Relaxed structures: LaRhCuZn

Films of LaRhCuZn with (11-20) faces were cut to different thicknesses. Each has the bulk's composition, and bare surfaces. The in-plane lattice was held at the bulk's, and all atoms relaxed.

LaRhCuZn (R3m), relaxed in PBEsol:
{"group": "R3m", "cell": {"a": 4.265, "c": 14.423}, "sites": [["Cu", "3a", 0, 0, 0.8011], ["La", "3a", 0, 0, 0.0003], ["Rh", "3a", 0, 0, 0.2062], ["Zn", "3a", 0, 0, 0.5048]]}

The (11-20) surface of LaRhCuZn (R3m), 4.3 Å film, relaxed in r2SCAN:
8
Lattice="6.967 -0.031 0 -1.6391 5.2321 0 0 0 15.1326" pbc="T T F"
Zn -0.789 2.776 6.289
Cu 4.677 0.401 6.476
La 2.596 2.55 6.689
Rh 0.561 4.821 6.87
Rh 4.864 2.189 8.263
La 5.26 5.151 8.443
Cu 0.374 3.032 8.657
Zn 3.514 0.145 8.844

The (11-20) surface of LaRhCuZn (R3m), 4.3 Å film, relaxed in PBEsol:
8
Lattice="6.8821 -0.0001 0 -1.5963 5.1601 0 0 0 15.1326" pbc="T T F"
Zn -0.765 2.704 6.305
Cu 4.639 0.422 6.485
La 2.571 2.537 6.696
Rh 0.56 4.784 6.834
Rh 4.799 2.204 8.298
La 5.214 5.117 8.437
Cu 0.4 3.002 8.648
Zn 3.474 0.124 8.828

The (11-20) surface of LaRhCuZn (R3m), 6.4 Å film, relaxed in r2SCAN:
12
Lattice="6.967 -0.031 0 -1.6391 5.2321 0 0 0 17.2651" pbc="T T F"
La 2.561 2.671 6.39
Zn 6.068 2.644 6.53
Rh 0.875 4.457 6.496
Cu 4.653 0.642 6.597
Zn 3.315 0.165 8.633
Rh 4.657 2.377 8.633
Cu 0.45 3.035 8.633
La 5.302 5.147 8.633
Cu 4.653 0.642 10.668
Zn 6.068 2.644 10.735
Rh 0.875 4.457 10.769
La 2.561 2.671 10.875

The (11-20) surface of LaRhCuZn (R3m), 6.4 Å film, relaxed in PBEsol:
12
Lattice="6.8821 -0.0001 0 -1.5963 5.1601 0 0 0 17.2651" pbc="T T F"
La 2.537 2.623 6.455
Zn 5.99 2.65 6.525
Rh 0.837 4.455 6.511
Cu 4.635 0.619 6.599
Zn 3.354 0.107 8.633
Rh 4.586 2.377 8.633
Cu 0.443 3.01 8.633
La 5.28 5.154 8.633
Cu 4.635 0.619 10.666
Zn 5.99 2.65 10.74
La 2.537 2.623 10.81
Rh 0.837 4.455 10.754

The (11-20) surface of LaRhCuZn (R3m), 8.5 Å film, relaxed in r2SCAN:
16
Lattice="6.967 -0.031 0 -1.6391 5.2321 0 0 0 19.3977" pbc="T T F"
La 2.605 2.652 6.373
Zn 6.099 2.633 6.481
Rh 0.917 4.413 6.527
Cu 4.67 0.605 6.565
Rh 4.732 2.27 8.571
La 5.275 5.196 8.592
Zn 3.349 0.116 8.687
Cu 0.377 3.149 8.684
Cu 4.68 0.518 10.714
Zn 6.013 2.716 10.71
La 2.611 2.596 10.805
Rh 0.429 4.901 10.827
Cu 0.367 3.237 12.832
Zn 3.435 0.032 12.917
Rh 5.22 1.782 12.871
La 6.908 0.02 13.025

The (11-20) surface of LaRhCuZn (R3m), 8.5 Å film, relaxed in PBEsol:
16
Lattice="6.8821 -0.0001 0 -1.5963 5.1601 0 0 0 19.3977" pbc="T T F"
La 2.588 2.626 6.46
Zn 6.037 2.62 6.483
Cu 4.641 0.58 6.584
Rh 0.866 4.423 6.552
La 6.843 0.014 8.586
Rh 4.663 2.273 8.573
Zn 3.334 0.103 8.701
Cu 0.4 3.096 8.684
Cu 4.639 0.516 10.713
Zn 5.977 2.683 10.696
La 2.604 2.595 10.812
Rh 0.424 4.853 10.825
Rh 5.105 1.843 12.845
Cu 0.402 3.161 12.814
Zn 3.395 0.04 12.914
La 6.827 0.046 12.937
